Relaxed structures: In2TeSe

Sheets with different numbers of (010) layers were taken from layered In2TeSe, stacked as in the bulk. Indices refer to the conventional cell of the ordered crystal (Pmn21). Each sheet stands free in vacuum, and its atoms and in-plane lattice relaxed.

In2TeSe (Pmn21), relaxed in r2SCAN+D3(BJ) (VASP):
{"group": "Pmn2_1", "cell": {"a": 4.181, "b": 17.484, "c": 7.192}, "sites": [["In", "2a", 0, 0.0805, 0.3467], ["In", "2a", 0, 0.4211, 0.9773], ["In", "2a", 0, 0.5803, 0.9861], ["In", "2a", 0, 0.9213, 0.355], ["Se", "2a", 0, 0.6474, 0.3169], ["Se", "2a", 0, 0.8522, 0.6834], ["Te", "2a", 0, 0.1627, 0.687], ["Te", "2a", 0, 0.337, 0.3143]]}

In2TeSe (Pmn21), relaxed in rev-vdW-DF2 (Quantum ESPRESSO):
{"group": "Pmn2_1", "cell": {"a": 4.215, "b": 17.326, "c": 7.245}, "sites": [["In", "2a", 0, 0.0819, 0.3447], ["In", "2a", 0, 0.4202, 0.9795], ["In", "2a", 0, 0.5819, 0.9883], ["In", "2a", 0, 0.9202, 0.3526], ["Se", "2a", 0, 0.6504, 0.3196], ["Se", "2a", 0, 0.849, 0.6808], ["Te", "2a", 0, 0.1658, 0.6852], ["Te", "2a", 0, 0.3339, 0.3161]]}

A sheet of In2TeSe (Pmn21), 1 layer, relaxed in r2SCAN+D3(BJ) (VASP):
8
Lattice="7.1887 0 0 0 4.1707 0 0 0 18.7538" pbc="T T F"
Te 1.311 2.085 6.519
Se 4.902 0 6.792
In 2.535 0 7.985
In 6.068 2.085 7.983
In 2.474 0 10.77
In 6.129 2.085 10.768
Se 1.307 2.085 11.962
Te 4.906 0 12.234

A sheet of In2TeSe (Pmn21), 1 layer, relaxed in rev-vdW-DF2 (Quantum ESPRESSO):
8
Lattice="7.2251 0 0 0 4.1932 0 0 0 18.7538" pbc="T T F"
Te 1.32 2.097 6.493
Se 4.925 0 6.761
In 2.546 0 7.981
In 6.101 2.097 7.974
In 2.488 0 10.78
In 6.158 2.097 10.773
Se 1.312 2.097 11.992
Te 4.932 0 12.261

A sheet of In2TeSe (Pmn21), 2 layers, relaxed in r2SCAN+D3(BJ) (VASP):
16
Lattice="7.1892 0 0 0 4.1748 0 0 0 27.4238" pbc="T T F"
Te 1.324 2.087 6.471
Se 4.907 0 6.741
In 2.542 0 7.94
In 6.077 2.087 7.925
In 2.483 0 10.726
In 6.14 2.087 10.708
Se 1.312 2.087 11.913
Te 4.925 0 12.174
Te 2.27 0 15.245
Se 5.879 2.087 15.506
In 7.031 0 16.707
In 3.507 2.087 16.693
In 7.097 0 19.49
In 3.449 2.087 19.479
Se 2.282 0 20.669
Te 5.875 2.087 20.954

A sheet of In2TeSe (Pmn21), 2 layers, relaxed in rev-vdW-DF2 (Quantum ESPRESSO):
16
Lattice="7.2361 0 0 0 4.2039 0 0 0 27.4238" pbc="T T F"
Te 1.329 2.102 6.482
Se 4.931 0 6.748
In 2.552 0 7.969
In 6.111 2.102 7.951
In 2.495 0 10.772
In 6.171 2.102 10.75
Se 1.313 2.102 11.981
Te 4.953 0 12.241
Te 2.289 0 15.18
Se 5.924 2.102 15.438
In 3.534 2.102 16.647
In 7.083 0 16.665
In 3.48 2.102 19.45
In 7.148 0 19.464
Se 2.303 0 20.66
Te 5.92 2.102 20.944
